Relaxed structures: AuNiIn

In AuNiIn, every Ni atom was replaced by Co or Ag. Each began in the structure of AuNiIn, and the atoms and the lattice relaxed within its symmetry.

AuNiIn (P63/mmc), unstable to distortion according to a learned potential, relaxed in PBEsol (VASP):
{"group": "P6_3/mmc", "cell": {"a": 4.451, "c": 5.498}, "sites": [["Au", "2a", 0, 0, 0], ["In", "2c", "1/3", "2/3", 0.25], ["Ni", "2d", "1/3", "2/3", 0.75]]}

AuAgIn (P63/mmc), held on the lattice of AuNiIn, relaxed in PBEsol (VASP):
{"group": "P6_3/mmc", "cell": {"a": 4.451, "c": 5.498}, "sites": [["Ag", "2d", "1/3", "2/3", 0.75], ["Au", "2a", 0, 0, 0], ["In", "2c", "1/3", "2/3", 0.25]]}
